Triclinic SnGeS2SeTe from first principles

This crystal was built from Ge2S2SeTe (Pm; itself made from SnSSe by substitution) by replacing 50% of the Ge by Sn in an ordered pattern.

How was it computed?
r2SCAN+D3(BJ): meta-GGA DFT (VASP), gave the structure
rev-vdW-DF2: plane-wave DFT (VASP), relaxed for itself

Computing times, on virtual CPUs of a shared Intel Xeon server
Method | k-points | One run
r2SCAN+D3(BJ) (VASP) | 6×6×6 | not given
r2SCAN+D3(BJ) (GPAW) | 6×6×6 | 17 min on 8 CPUs
rev-vdW-DF2 (VASP) | 6×6×6 | not given
TM (VASP) | 6×6×6 | not given
One run is the wall time to compute the 12-atom cell from scratch, at fixed geometry with those k-points, plus any analysis of its bands, orbitals and charges, which differs between methods.

The formation energy's elemental references include the S8 molecule. The density of states is a broadened average over interpolated bands, and can be 20% or more from the value at the Fermi level itself.

What does the calculation predict?
Property | Method and value
Formation energy (eV/atom) | r2SCAN+D3(BJ) gives −0.240, rev-vdW-DF2 gives −0.216
Volume per atom (Å³) | r2SCAN+D3(BJ) gives 25.05, rev-vdW-DF2 gives 24.95
Density of states within 0.4 eV of E_F (states/eV per atom) | r2SCAN+D3(BJ) gives 0.13, rev-vdW-DF2 gives 0.24

It has no band gap in r2SCAN+D3(BJ).

What is known of its stability?
Its r2SCAN+D3(BJ) energy of mixing from Ge2S2SeTe and Sn2S2SeTe in the Pm structure is +22 meV/atom.

Where are the atoms?
The crystal is triclinic, P1 (No. 1), with a = 7.110 Å, b = 7.211 Å, c = 7.544 Å, α = 76.6°, β = 62.9°, γ = 60.8°. Its sites are S (0.510, 0.233, 0.202), (0.056, 0.237, 0.171), (0.568, 0.245, 0.664), (0.034, 0.242, 0.654); Sn (0.824, 0.016, 0.330), (0.321, 0.048, 0.812); Ge (0.333, 0.005, 0.330), (0.850, 0.011, 0.803); Se (0.119, 0.772, 0.509), (0.609, 0.767, 0.498); Te (0.182, 0.712, 0.006), (0.594, 0.712, 0.020).